HfMo5 (Cmmm)

This crystal was built from VMo5 (Cmmm) by replacing V by Hf.

Method
r2SCAN: meta-GGA DFT (our DFT code), gave the structure
HSE06: hybrid DFT (our DFT code), relaxed for itself
PBEsol: plane-wave DFT (our DFT code), relaxed for itself
PET-OMat-S: machine-learned potential, relaxed for itself

Computing times, on virtual CPUs of a shared AMD EPYC server
Method | k-points | One run
r2SCAN (our DFT code) | 9×9×8 | 74 s on 1 CPU
r2SCAN (GPAW) | 9×9×8 | not given
PBEsol (our DFT code) | 9×9×8 | 40 s on 1 CPU
OFR2 (VASP) | 9×9×8 | not given
r2SCAN+rVV10 (our DFT code) | 9×9×8 | 44 s on 1 CPU
HSE06 (our DFT code) | 7×7×7 | 54 s on 4 CPUs
PET-OMat-S | n/a | under 1 s on 1 CPU
One run is the wall time to compute the 6-atom cell from scratch, at fixed geometry with those k-points, plus any analysis of its bands, orbitals and charges, which differs between methods.

HSE06 tends to make a metal's bands too wide and its moments too large, so a GGA is often nearer to measurement. The density of states is a broadened average over interpolated bands, and can be 20% or more from the value at the Fermi level itself.

Structure
data_HfMo5
_symmetry_space_group_name_H-M 'Cmmm'
_symmetry_Int_Tables_number 65
_cell_length_a 4.502
_cell_length_b 9.648
_cell_length_c 4.513
_cell_angle_alpha 90
_cell_angle_beta 90
_cell_angle_gamma 90
loop_
_atom_site_label
_atom_site_fract_x
_atom_site_fract_y
_atom_site_fract_z
Hf1 0 0 0
Mo1 0 0.5 0.5
Mo2 0 0.3273 0
Mo3 0 0.171 0.5

Properties
Property | Method and value
Formation energy (eV/atom) | r2SCAN gives −0.059, HSE06 gives −0.026, PBEsol gives −0.066, PET-OMat-S gives −0.050
Volume per atom (Å³) | r2SCAN gives 16.34, HSE06 gives 16.16, PBEsol gives 15.99, PET-OMat-S gives 16.50
Bulk modulus (GPa) | r2SCAN gives 234, HSE06 gives 245, PBEsol gives 243, PET-OMat-S gives 216
Density of states at E_F (states/eV per atom) | r2SCAN gives 0.45, HSE06 gives 0.38, PBEsol gives 0.47
Shear modulus (GPa) | r2SCAN gives 105, HSE06 gives 115, PBEsol gives 108, PET-OMat-S gives 88
Debye temperature from elasticity (K) | r2SCAN gives 402, HSE06 gives 420, PBEsol gives 406, PET-OMat-S gives 370

It has no band gap in r2SCAN, and the states at the Fermi level are mainly Mo d. It has none in HSE06 either.

Stability
At 0 K, PBEsol finds no imaginary vibration at the zone centre.